Relaxed structures: TiO2

In TiO2, one Ti atom in 10 was replaced by Nb or Hf. All runs used one cell of 30 atoms, in which the atoms and the lattice relaxed.

Nb substituting for Ti in TiO2 (I41/amd), 1 in 10, relaxed in PBEsol (VASP):
{"group": "I-4", "cell": {"a": 8.499, "c": 9.543}, "sites": [["Nb", "2a", 0, 0, 0], ["O", "4e", 0, 0, 0.2106], ["O", "4f", 0, 0.5, 0.0413], ["O", "8g", 0.0991, 0.7, 0.7083], ["O", "8g", 0.1005, 0.201, 0.9567], ["O", "8g", 0.1005, 0.6992, 0.2926], ["O", "8g", 0.101, 0.2005, 0.5408], ["Ti", "2c", 0, 0.5, 0.25], ["Ti", "8g", 0.0961, 0.6996, 0.4999], ["Ti", "8g", 0.1029, 0.2032, 0.7457]]}

Hf substituting for Ti in TiO2 (I41/amd), 1 in 10, relaxed in PBEsol (VASP):
{"group": "I-4", "cell": {"a": 8.479, "c": 9.675}, "sites": [["Hf", "2a", 0, 0, 0], ["O", "4e", 0, 0, 0.2157], ["O", "4f", 0, 0.5, 0.0426], ["O", "8g", 0.0961, 0.7003, 0.7087], ["O", "8g", 0.1014, 0.1996, 0.5421], ["O", "8g", 0.102, 0.6971, 0.2954], ["O", "8g", 0.1056, 0.206, 0.9509], ["Ti", "2c", 0, 0.5, 0.25], ["Ti", "8g", 0.0961, 0.7001, 0.5012], ["Ti", "8g", 0.1021, 0.2019, 0.7469]]}
